Relaxed structures: Mg2Cd3S3Te2

In Mg2Cd3S3Te2, every Mg atom was replaced by Be, Zn, Hg or Pb. Each began in the structure of Mg2Cd3S3Te2, and the atoms and the lattice relaxed within its symmetry.

Mg2Cd3S3Te2 (R3m), relaxed in LDA (CP2K):
{"group": "R3m", "cell": {"a": 4.254, "c": 52.305}, "sites": [["Cd", "3a", 0, 0, 0.2], ["Cd", "3a", 0, 0, 0.5955], ["Cd", "3a", 0, 0, 0.8052], ["Mg", "3a", 0, 0, 0.0036], ["Mg", "3a", 0, 0, 0.3961], ["S", "3a", 0, 0, 0.0503], ["S", "3a", 0, 0, 0.2482], ["S", "3a", 0, 0, 0.853], ["Te", "3a", 0, 0, 0.4492], ["Te", "3a", 0, 0, 0.6489]]}

Be2Cd3S3Te2 (R3m), unstable to distortion according to a learned potential, relaxed in PBEsol (our DFT code):
{"group": "R3m", "cell": {"a": 4.027, "c": 50.597}, "sites": [["Be", "3a", 0, 0, 0.0073], ["Be", "3a", 0, 0, 0.3924], ["Cd", "3a", 0, 0, 0.2013], ["Cd", "3a", 0, 0, 0.6028], ["Cd", "3a", 0, 0, 0.8006], ["S", "3a", 0, 0, 0.0483], ["S", "3a", 0, 0, 0.2506], ["S", "3a", 0, 0, 0.8494], ["Te", "3a", 0, 0, 0.4397], ["Te", "3a", 0, 0, 0.6577]]}

Be2Cd3S3Te2 (R3m), unstable to distortion according to a learned potential, relaxed in HSE06 (our DFT code):
{"group": "R3m", "cell": {"a": 4.064, "c": 50.985}, "sites": [["Be", "3a", 0, 0, 0.0075], ["Be", "3a", 0, 0, 0.3926], ["Cd", "3a", 0, 0, 0.2012], ["Cd", "3a", 0, 0, 0.6029], ["Cd", "3a", 0, 0, 0.8003], ["S", "3a", 0, 0, 0.0482], ["S", "3a", 0, 0, 0.2506], ["S", "3a", 0, 0, 0.8492], ["Te", "3a", 0, 0, 0.4396], ["Te", "3a", 0, 0, 0.6579]]}

Zn2Cd3S3Te2 (R3m), relaxed in HSE06 (our DFT code):
{"group": "R3m", "cell": {"a": 4.223, "c": 52.161}, "sites": [["Cd", "3a", 0, 0, 0.1969], ["Cd", "3a", 0, 0, 0.4015], ["Cd", "3a", 0, 0, 0.7996], ["S", "3a", 0, 0, 0.1485], ["S", "3a", 0, 0, 0.7508], ["S", "3a", 0, 0, 0.9504], ["Te", "3a", 0, 0, 0.3474], ["Te", "3a", 0, 0, 0.5545], ["Zn", "3a", 0, 0, 0.6052], ["Zn", "3a", 0, 0, 0.9953]]}

Hg2Cd3S3Te2 (R3m), relaxed in HSE06 (our DFT code):
{"group": "R3m", "cell": {"a": 4.358, "c": 53.496}, "sites": [["Cd", "3a", 0, 0, 0.2], ["Cd", "3a", 0, 0, 0.5948], ["Cd", "3a", 0, 0, 0.8056], ["Hg", "3a", 0, 0, 0.0026], ["Hg", "3a", 0, 0, 0.3979], ["S", "3a", 0, 0, 0.0502], ["S", "3a", 0, 0, 0.2476], ["S", "3a", 0, 0, 0.853], ["Te", "3a", 0, 0, 0.4506], ["Te", "3a", 0, 0, 0.6476]]}

Pb2Cd3S3Te2 (R3m), unstable to distortion according to a learned potential, relaxed in PBEsol (our DFT code):
{"group": "R3m", "cell": {"a": 4.305, "c": 59.095}, "sites": [["Cd", "3a", 0, 0, 0.2002], ["Cd", "3a", 0, 0, 0.5877], ["Cd", "3a", 0, 0, 0.8131], ["Pb", "3a", 0, 0, 0.4042], ["Pb", "3a", 0, 0, 0.9988], ["S", "3a", 0, 0, 0.0495], ["S", "3a", 0, 0, 0.244], ["S", "3a", 0, 0, 0.8563], ["Te", "3a", 0, 0, 0.4599], ["Te", "3a", 0, 0, 0.6363]]}

Pb2Cd3S3Te2 (R3m), unstable to distortion according to a learned potential, relaxed in HSE06 (our DFT code):
{"group": "R3m", "cell": {"a": 4.358, "c": 59.795}, "sites": [["Cd", "3a", 0, 0, 0.1871], ["Cd", "3a", 0, 0, 0.4124], ["Cd", "3a", 0, 0, 0.7999], ["Pb", "3a", 0, 0, 0.0017], ["Pb", "3a", 0, 0, 0.596], ["S", "3a", 0, 0, 0.1436], ["S", "3a", 0, 0, 0.756], ["S", "3a", 0, 0, 0.9501], ["Te", "3a", 0, 0, 0.3635], ["Te", "3a", 0, 0, 0.5396]]}

Pb2Cd3S3Te2 (R3m), unstable to distortion according to a learned potential, relaxed in LDA (CP2K):
{"group": "R3m", "cell": {"a": 4.256, "c": 58.918}, "sites": [["Cd", "3a", 0, 0, 0.2004], ["Cd", "3a", 0, 0, 0.5883], ["Cd", "3a", 0, 0, 0.813], ["Pb", "3a", 0, 0, 0.4037], ["Pb", "3a", 0, 0, 0.9989], ["S", "3a", 0, 0, 0.0494], ["S", "3a", 0, 0, 0.2441], ["S", "3a", 0, 0, 0.856], ["Te", "3a", 0, 0, 0.4592], ["Te", "3a", 0, 0, 0.6369]]}
